Relaxed structures: Na4GeO4

In Na4GeO4, one O atom in 16 (site 2 of 4) was replaced by H or S. All runs used one cell of 36 atoms, in which the atoms and the lattice relaxed.

Na4GeO4 (P-1), relaxed in r2SCAN:
{"group": "P-1", "cell": {"a": 5.664, "b": 5.673, "c": 8.563, "alpha": 81.3, "beta": 71.41, "gamma": 68.08}, "sites": [["Ge", "2i", 0.343, 0.7211, 0.7549], ["Na", "2i", 0.0197, 0.2661, 0.4353], ["Na", "2i", 0.1066, 0.7287, 0.1792], ["Na", "2i", 0.2593, 0.2432, 0.013], ["Na", "2i", 0.4484, 0.2398, 0.6038], ["O", "2i", 0.1401, 0.5306, 0.8048], ["O", "2i", 0.2041, 0.9742, 0.6239], ["O", "2i", 0.3373, 0.4702, 0.3614], ["O", "2i", 0.3519, 0.8461, 0.9272]]}

Na4GeO4 (P-1), relaxed in r2SCAN+rVV10:
{"group": "P-1", "cell": {"a": 5.643, "b": 5.649, "c": 8.524, "alpha": 81.13, "beta": 71.4, "gamma": 68.05}, "sites": [["Ge", "2i", 0.3431, 0.7207, 0.7545], ["Na", "2i", 0.0198, 0.2669, 0.4351], ["Na", "2i", 0.1052, 0.7307, 0.179], ["Na", "2i", 0.2594, 0.2436, 0.0139], ["Na", "2i", 0.4497, 0.2382, 0.6051], ["O", "2i", 0.1394, 0.5297, 0.8049], ["O", "2i", 0.2038, 0.9748, 0.6227], ["O", "2i", 0.3365, 0.4716, 0.3616], ["O", "2i", 0.3512, 0.8477, 0.927]]}

Na4GeO4 (P-1), relaxed in HSEsol:
{"group": "P-1", "cell": {"a": 5.632, "b": 5.645, "c": 8.516, "alpha": 81.53, "beta": 71.41, "gamma": 68.14}, "sites": [["Ge", "2i", 0.3428, 0.7213, 0.7556], ["Na", "2i", 0.0199, 0.2655, 0.4355], ["Na", "2i", 0.1086, 0.7263, 0.1797], ["Na", "2i", 0.2591, 0.2425, 0.0121], ["Na", "2i", 0.4469, 0.2413, 0.6027], ["O", "2i", 0.1406, 0.5313, 0.8048], ["O", "2i", 0.2045, 0.9736, 0.6253], ["O", "2i", 0.3381, 0.4687, 0.3612], ["O", "2i", 0.3525, 0.844, 0.9283]]}

Na4GeO4 (P-1), relaxed in HSE06:
{"group": "P-1", "cell": {"a": 5.68, "b": 5.697, "c": 8.596, "alpha": 81.66, "beta": 71.4, "gamma": 68.17}, "sites": [["Ge", "2i", 0.3428, 0.7216, 0.7561], ["Na", "2i", 0.0198, 0.2648, 0.4352], ["Na", "2i", 0.11, 0.725, 0.1797], ["Na", "2i", 0.2591, 0.2422, 0.0114], ["Na", "2i", 0.4458, 0.2426, 0.6018], ["O", "2i", 0.1415, 0.5321, 0.8048], ["O", "2i", 0.2047, 0.9729, 0.6266], ["O", "2i", 0.3387, 0.4675, 0.3608], ["O", "2i", 0.3531, 0.8429, 0.9283]]}

H substituting for O (site 2 of 4) in Na4GeO4 (P-1), 1 in 16, relaxed in r2SCAN:
36
Lattice="-3.5732 5.2948 0.023 2.9335 -0.3356 -8.1528 -7.8514 -5.3102 -0.0519" pbc="T T T"
Na -0.773 0.934 -8.056
Na -6.431 0.975 -8.045
O -4.271 0.51 -7.548
O 1.423 0.492 -7.514
Na -7.946 -1.691 -6.739
Na -2.236 -1.711 -6.689
O -4.2 -3.115 -6.58
O -2.049 2.211 -6.599
Ge -5.633 -4.092 -6.17
Ge -3.468 1.219 -6.16
O -6.713 -3.049 -5.203
O -4.524 2.284 -5.184
O -8.616 -0.095 -5.063
O -2.822 -0.065 -5.085
Na -4.76 -1.479 -4.954
Na -2.599 3.786 -5.022
Na -6.599 1.168 -4.656
Na -0.93 1.312 -4.748
Na -7.586 -1.568 -3.572
Na -1.981 -1.639 -3.59
Na -5.748 -4.112 -3.244
Na -3.759 1.103 -3.241
O -5.66 -0.273 -3.091
O -3.956 -2.617 -2.961
H 0.246 -0.425 -3.017
O -1.778 2.639 -2.957
Ge -5.048 -1.562 -2.018
Ge -2.826 3.67 -1.977
O -6.472 -2.575 -1.636
O -4.329 2.815 -1.647
Na -6.259 1.351 -1.467
Na -8.385 -3.817 -1.358
O -9.917 -0.825 -0.687
O -4.289 -0.841 -0.609
Na -7.702 -1.258 -0.104
Na -2.094 -1.287 -0.13

H substituting for O (site 2 of 4) in Na4GeO4 (P-1), 1 in 16, relaxed in PBEsol:
36
Lattice="-3.5869 5.3194 0.0165 2.9399 -0.3302 -8.1808 -7.877 -5.3317 -0.0507" pbc="T T T"
Na -6.458 0.99 -8.082
Na -0.784 0.95 -8.092
O -4.296 0.518 -7.583
O 1.415 0.503 -7.551
Na -7.963 -1.692 -6.764
Na -2.231 -1.71 -6.713
O -4.217 -3.125 -6.607
O -2.06 2.227 -6.63
Ge -5.659 -4.106 -6.197
Ge -3.486 1.228 -6.189
O -6.744 -3.057 -5.224
O -4.548 2.3 -5.207
O -8.652 -0.092 -5.09
O -2.832 -0.062 -5.107
Na -4.774 -1.486 -4.97
Na -2.608 3.801 -5.041
Na -0.935 1.316 -4.781
Na -6.623 1.173 -4.692
Na -7.614 -1.566 -3.579
Na -1.992 -1.641 -3.595
Na -5.768 -4.114 -3.264
Na -3.779 1.116 -3.26
O -5.683 -0.267 -3.1
O -3.967 -2.624 -2.971
H 0.255 -0.416 -3.02
O -1.782 2.652 -2.966
Ge -5.064 -1.563 -2.022
Ge -2.834 3.69 -1.982
O -4.349 2.835 -1.657
O -6.494 -2.583 -1.637
Na -6.299 1.359 -1.478
Na -8.423 -3.82 -1.36
O -9.944 -0.832 -0.68
O -4.295 -0.84 -0.608
Na -7.725 -1.264 -0.099
Na -2.099 -1.294 -0.125

H substituting for O (site 2 of 4) in Na4GeO4 (P-1), 1 in 16, relaxed in r2SCAN+rVV10:
36
Lattice="-3.5504 5.2595 0.054 2.9367 -0.3664 -8.1073 -7.8327 -5.2963 -0.0624" pbc="T T T"
Na -6.368 0.945 -7.951
Na -0.741 0.897 -7.987
O -4.226 0.428 -7.476
O 1.433 0.436 -7.45
Na -7.928 -1.697 -6.701
Na -2.251 -1.702 -6.66
O -4.182 -3.127 -6.546
O -2.021 2.169 -6.546
Ge -5.612 -4.102 -6.128
Ge -3.438 1.179 -6.102
O -6.691 -3.058 -5.169
O -4.5 2.248 -5.141
O -8.572 -0.136 -4.99
O -2.79 -0.092 -5.018
Na -2.585 3.754 -4.995
Na -4.747 -1.489 -4.936
Na -0.909 1.282 -4.691
Na -6.57 1.143 -4.601
Na -1.967 -1.661 -3.57
Na -7.552 -1.6 -3.541
Na -5.717 -4.143 -3.193
Na -3.727 1.063 -3.19
H 0.226 -0.454 -3.067
O -5.635 -0.292 -3.083
O -3.935 -2.636 -2.939
O -1.748 2.588 -2.906
Ge -5.027 -1.575 -2.007
Ge -2.808 3.634 -1.961
O -6.451 -2.579 -1.619
O -4.306 2.778 -1.614
Na -6.209 1.297 -1.429
Na -8.311 -3.893 -1.343
O -9.917 -0.763 -0.711
O -4.275 -0.827 -0.608
Na -2.097 -1.29 -0.151
Na -7.716 -1.277 -0.125

H substituting for O (site 2 of 4) in Na4GeO4 (P-1), 1 in 16, relaxed in HSE06:
36
Lattice="-3.6074 5.3466 -0.051 2.9087 -0.2603 -8.2044 -7.8536 -5.3123 -0.0277" pbc="T T T"
Na -6.533 1.045 -8.194
Na -0.83 1.014 -8.158
O -4.35 0.687 -7.68
O 1.404 0.599 -7.612
Na -7.966 -1.654 -6.785
Na -2.205 -1.702 -6.724
O -2.11 2.3 -6.688
O -4.225 -3.068 -6.622
Ge -3.53 1.307 -6.268
Ge -5.658 -4.04 -6.226
O -6.737 -3.001 -5.258
O -4.576 2.354 -5.266
O -8.678 0.008 -5.193
O -2.903 0.001 -5.215
Na -2.637 3.858 -5.078
Na -4.769 -1.444 -4.975
Na -6.644 1.24 -4.752
Na -0.985 1.372 -4.847
Na -2.004 -1.579 -3.611
Na -7.621 -1.495 -3.623
Na -5.795 -4.035 -3.317
Na -3.811 1.188 -3.335
O -5.688 -0.234 -3.09
O -3.981 -2.569 -2.988
O -1.822 2.744 -3.043
H 0.305 -0.342 -2.867
Ge -5.068 -1.528 -2.029
Ge -2.843 3.736 -2.001
O -6.479 -2.553 -1.651
O -4.349 2.883 -1.708
Na -6.327 1.459 -1.545
Na -8.482 -3.644 -1.369
O -9.876 -0.943 -0.634
O -4.295 -0.857 -0.612
Na -2.079 -1.276 -0.097
Na -7.646 -1.212 -0.062

S substituting for O (site 2 of 4) in Na4GeO4 (P-1), 1 in 16, relaxed in r2SCAN:
36
Lattice="-3.5454 5.4056 -0.1319 2.8249 -0.1606 -8.1864 -7.7823 -5.4154 -0.0142" pbc="T T T"
Na -4.625 -1.317 -8.205
Na -0.855 1.022 -8.104
O -4.409 0.89 -7.796
O 1.312 0.616 -7.473
Na -2.16 -1.893 -6.849
Na -7.932 -1.668 -6.782
O -4.211 -3.084 -6.682
O -2.12 2.418 -6.715
Ge -3.524 1.383 -6.363
Ge -5.612 -4.048 -6.166
O -2.916 -0.017 -5.44
O -4.571 2.354 -5.304
O -6.659 -2.933 -5.249
O -8.533 0.078 -5.215
Na -2.647 4.021 -5.094
Na -4.753 -1.453 -5.006
Na -0.989 1.503 -4.883
Na -6.557 1.24 -4.761
Na -2.063 -1.586 -3.806
Na -7.578 -1.479 -3.589
Na -3.657 1.184 -3.387
Na -5.825 -3.997 -3.298
O -1.829 2.898 -3.188
O -5.569 -0.225 -3.127
O -3.936 -2.594 -3.034
S -0.294 0.045 -2.768
Ge -4.975 -1.522 -2.049
Ge -2.858 3.696 -2.005
O -6.395 -2.481 -1.601
Na -6.204 1.52 -1.636
O -4.175 2.603 -1.612
Na -8.522 -3.376 -1.127
O -9.671 -1.247 -0.621
O -4.15 -0.901 -0.642
Na -1.919 -1.282 -0.206
Na -9.452 1.148 -0.215

S substituting for O (site 2 of 4) in Na4GeO4 (P-1), 1 in 16, relaxed in PBEsol:
36
Lattice="-3.5628 5.4228 -0.1396 2.8315 -0.1549 -8.217 -7.809 -5.425 -0.0131" pbc="T T T"
Na -4.652 -1.318 -8.241
Na -0.87 1.043 -8.152
O -4.424 0.887 -7.832
O 1.301 0.637 -7.519
Na -2.168 -1.862 -6.859
Na -7.948 -1.663 -6.813
O -4.227 -3.078 -6.709
O -2.133 2.431 -6.744
Ge -3.546 1.393 -6.39
Ge -5.639 -4.047 -6.2
O -2.933 -0.007 -5.45
O -6.689 -2.93 -5.272
O -8.571 0.084 -5.256
O -4.604 2.372 -5.333
Na -2.652 4.032 -5.11
Na -4.767 -1.453 -5.017
Na -0.994 1.499 -4.917
Na -6.591 1.249 -4.805
Na -2.062 -1.589 -3.787
Na -7.605 -1.482 -3.593
Na -3.686 1.2 -3.408
Na -5.844 -4 -3.32
O -1.834 2.899 -3.199
O -5.594 -0.219 -3.134
O -3.948 -2.599 -3.043
S -0.279 0.053 -2.797
Ge -4.993 -1.523 -2.05
Ge -2.871 3.717 -2.019
O -6.42 -2.49 -1.606
Na -6.242 1.528 -1.646
O -4.207 2.629 -1.629
Na -8.562 -3.395 -1.148
O -9.71 -1.232 -0.626
O -4.161 -0.903 -0.636
Na -1.929 -1.286 -0.191
Na -9.479 1.17 -0.216

S substituting for O (site 2 of 4) in Na4GeO4 (P-1), 1 in 16, relaxed in r2SCAN+rVV10:
36
Lattice="-3.526 5.3783 -0.1223 2.8145 -0.17 -8.1456 -7.7523 -5.3965 -0.0202" pbc="T T T"
Na -4.599 -1.323 -8.162
Na -0.846 1.007 -8.055
O -4.397 0.877 -7.757
O 1.308 0.59 -7.427
Na -2.146 -1.902 -6.819
O -4.188 -3.083 -6.653
Na -7.904 -1.661 -6.746
O -2.104 2.404 -6.686
Ge -3.502 1.366 -6.329
Ge -5.589 -4.042 -6.132
O -2.888 -0.036 -5.415
O -4.542 2.334 -5.265
O -6.632 -2.924 -5.221
O -8.492 0.059 -5.171
Na -2.642 4.003 -5.072
Na -4.733 -1.452 -4.99
Na -0.978 1.494 -4.863
Na -6.521 1.223 -4.738
Na -2.051 -1.594 -3.78
Na -7.546 -1.482 -3.568
Na -3.623 1.159 -3.361
Na -5.799 -3.997 -3.274
O -1.818 2.879 -3.175
O -5.545 -0.23 -3.122
O -3.919 -2.599 -3.024
S -0.308 0.053 -2.748
Ge -4.955 -1.524 -2.042
Ge -2.847 3.675 -1.993
O -6.375 -2.478 -1.593
Na -6.174 1.496 -1.627
O -4.162 2.58 -1.605
Na -8.489 -3.362 -1.111
O -9.628 -1.251 -0.614
O -4.133 -0.893 -0.639
Na -1.914 -1.281 -0.216
Na -9.418 1.13 -0.212

S substituting for O (site 2 of 4) in Na4GeO4 (P-1), 1 in 16, relaxed in HSEsol:
36
Lattice="-3.5315 5.3791 -0.1389 2.8117 -0.1497 -8.1486 -7.7427 -5.3825 -0.0064" pbc="T T T"
Na -4.609 -1.302 -8.169
Na -0.852 1.029 -8.078
O -4.375 0.887 -7.765
O 1.304 0.636 -7.451
Na -2.157 -1.852 -6.803
Na -7.884 -1.655 -6.75
O -2.115 2.407 -6.682
O -4.194 -3.054 -6.647
Ge -3.512 1.385 -6.337
Ge -5.584 -4.014 -6.14
O -2.916 0 -5.409
O -4.56 2.349 -5.294
O -6.623 -2.913 -5.224
O -8.494 0.093 -5.208
Na -2.623 4 -5.069
Na -4.729 -1.438 -4.973
Na -0.986 1.501 -4.864
Na -6.531 1.243 -4.741
Na -2.058 -1.566 -3.79
Na -7.538 -1.471 -3.567
Na -3.656 1.195 -3.38
Na -5.793 -3.965 -3.285
O -1.821 2.886 -3.17
O -5.539 -0.222 -3.099
O -3.916 -2.569 -3.012
S -0.28 0.043 -2.768
Ge -4.949 -1.51 -2.031
Ge -2.844 3.684 -1.998
O -6.358 -2.464 -1.59
Na -6.176 1.524 -1.63
O -4.155 2.603 -1.605
Na -8.477 -3.362 -1.127
O -9.63 -1.228 -0.616
O -4.13 -0.902 -0.629
Na -1.914 -1.275 -0.188
Na -9.394 1.158 -0.21

S substituting for O (site 2 of 4) in Na4GeO4 (P-1), 1 in 16, relaxed in HSE06:
36
Lattice="-3.5675 5.4322 -0.1483 2.8347 -0.1426 -8.2273 -7.8077 -5.4264 -0.0015" pbc="T T T"
Na -4.657 -1.305 -8.25
Na -0.866 1.05 -8.164
O -4.407 0.901 -7.841
O 1.311 0.663 -7.53
Na -2.178 -1.848 -6.863
Na -7.947 -1.664 -6.816
O -4.237 -3.069 -6.709
O -2.143 2.434 -6.743
Ge -3.551 1.407 -6.401
Ge -5.635 -4.037 -6.204
O -2.955 0.017 -5.462
O -4.612 2.377 -5.359
O -6.681 -2.934 -5.278
O -8.575 0.113 -5.278
Na -2.642 4.039 -5.116
Na -4.77 -1.446 -5.015
Na -1 1.516 -4.909
Na -6.598 1.267 -4.794
Na -2.077 -1.569 -3.826
Na -7.6 -1.475 -3.598
Na -3.705 1.222 -3.422
Na -5.848 -3.988 -3.322
O -1.837 2.922 -3.195
O -5.587 -0.22 -3.118
O -3.949 -2.579 -3.034
S -0.272 0.033 -2.804
Ge -4.99 -1.517 -2.045
Ge -2.869 3.723 -2.019
O -6.406 -2.479 -1.605
Na -6.236 1.55 -1.647
O -4.186 2.638 -1.621
Na -8.55 -3.398 -1.15
O -9.72 -1.223 -0.624
O -4.164 -0.914 -0.635
Na -1.928 -1.283 -0.18
Na -9.469 1.186 -0.212
